Relaxed structures: GeP

In GeP, a fraction x of the Ge atoms was replaced by Sn. Every composition used one cell of 16 atoms with 8 of these sites, and the atoms and the lattice relaxed.

GeP (R-3m), relaxed in rev-vdW-DF2 (VASP):
{"group": "R-3m", "cell": {"a": 3.653, "c": 22.598}, "sites": [["Ge", "6c", 0, 0, 0.0548], ["P", "6c", 0, 0, 0.2314]]}

SnGe3P4 (C2/m), relaxed in rev-vdW-DF2 (VASP):
{"group": "C2/m", "cell": {"a": 12.923, "b": 7.458, "c": 8.786, "beta": 119.64}, "sites": [["Ge", "4i", 0.1904, 0, 0.8189], ["Ge", "8j", 0.0561, 0.252, 0.165], ["P", "4i", 0.0212, 0, 0.3045], ["P", "4i", 0.0293, 0.5, 0.3108], ["P", "8j", 0.2324, 0.2413, 0.6839], ["Sn", "4i", 0.1947, 0.5, 0.8354]]}

Sn5Ge3P8 (Cm), relaxed in rev-vdW-DF2 (VASP):
{"group": "Cm", "cell": {"a": 13.315, "b": 7.674, "c": 8.974, "beta": 119.72}, "sites": [["Ge", "2a", 0.4403, 0.5, 0.8212], ["Ge", "4b", 0.3111, 0.2496, 0.1794], ["P", "2a", 0.2209, 0, 0.6689], ["P", "2a", 0.2348, 0.5, 0.6833], ["P", "2a", 0.2772, 0, 0.312], ["P", "2a", 0.2802, 0.5, 0.3148], ["P", "4b", 0.0165, 0.2469, 0.3239], ["P", "4b", 0.4742, 0.2638, 0.6797], ["Sn", "2a", 0.0547, 0, 0.1677], ["Sn", "2a", 0.0594, 0.5, 0.1816], ["Sn", "2a", 0.4386, 0, 0.8187], ["Sn", "4b", 0.1951, 0.248, 0.8328]]}

Sn3GeP4 (C2/m), relaxed in rev-vdW-DF2 (VASP):
{"group": "C2/m", "cell": {"a": 13.433, "b": 7.754, "c": 9.059, "beta": 119.91}, "sites": [["Ge", "4i", 0.1903, 0.5, 0.8216], ["P", "4i", 0.0154, 0.5, 0.3211], ["P", "4i", 0.0265, 0, 0.3326], ["P", "8j", 0.2208, 0.2607, 0.6819], ["Sn", "4i", 0.1921, 0, 0.8322], ["Sn", "8j", 0.0604, 0.2482, 0.1812]]}
